Relaxed structures: Y3CuO6

In Y3CuO6, every O atom was replaced by S or Se. Each began in the structure of Y3CuO6, and the atoms and the lattice relaxed within its symmetry.

Y3CuO6 (P-1), relaxed in r2SCAN+D3(BJ)-ATM (our DFT code):
{"group": "P-1", "cell": {"a": 3.572, "b": 5.385, "c": 6.804, "alpha": 91.12, "beta": 102.37, "gamma": 91.52}, "sites": [["Cu", "1b", 0, 0, 0.5], ["O", "2i", 0.1252, 0.8044, 0.3025], ["O", "2i", 0.1501, 0.2899, 0.3873], ["O", "2i", 0.4801, 0.7429, 0.9791], ["Y", "1a", 0, 0, 0], ["Y", "2i", 0.3903, 0.4683, 0.7298]]}

Y3CuO6 (P-1), relaxed in LDA (CP2K):
{"group": "P-1", "cell": {"a": 3.537, "b": 5.323, "c": 6.694, "alpha": 91.21, "beta": 102.62, "gamma": 91.51}, "sites": [["Cu", "1b", 0, 0, 0.5], ["O", "2i", 0.1295, 0.8004, 0.3019], ["O", "2i", 0.1507, 0.2915, 0.3846], ["O", "2i", 0.4813, 0.7437, 0.9807], ["Y", "1a", 0, 0, 0], ["Y", "2i", 0.3889, 0.469, 0.7298]]}

Y3CuS6 (P-1), relaxed in r2SCAN+D3(BJ)-ATM (our DFT code):
{"group": "P-1", "cell": {"a": 4.106, "b": 6.609, "c": 8.314, "alpha": 89.74, "beta": 78.49, "gamma": 81.63}, "sites": [["Cu", "1b", 0, 0, 0.5], ["S", "2i", 0.1342, 0.6906, 0.6032], ["S", "2i", 0.1888, 0.1553, 0.6962], ["S", "2i", 0.4269, 0.2704, 0.0244], ["Y", "1a", 0, 0, 0], ["Y", "2i", 0.3703, 0.549, 0.2759]]}

Y3CuS6 (P-1), relaxed in LDA (CP2K):
{"group": "P-1", "cell": {"a": 4.001, "b": 6.539, "c": 8.121, "alpha": 90.67, "beta": 101.39, "gamma": 100.06}, "sites": [["Cu", "1b", 0, 0, 0.5], ["S", "2i", 0.1241, 0.308, 0.3908], ["S", "2i", 0.2132, 0.8493, 0.3042], ["S", "2i", 0.4174, 0.7251, 0.9801], ["Y", "1a", 0, 0, 0], ["Y", "2i", 0.3648, 0.4482, 0.7223]]}

Y3CuSe6 (P-1), relaxed in r2SCAN+D3(BJ)-ATM (our DFT code):
{"group": "P-1", "cell": {"a": 4.245, "b": 6.955, "c": 8.715, "alpha": 89.59, "beta": 78.78, "gamma": 80.14}, "sites": [["Cu", "1b", 0, 0, 0.5], ["Se", "2i", 0.1295, 0.6867, 0.6041], ["Se", "2i", 0.2097, 0.1471, 0.6976], ["Se", "2i", 0.4144, 0.2746, 0.024], ["Y", "1a", 0, 0, 0], ["Y", "2i", 0.362, 0.5538, 0.2771]]}
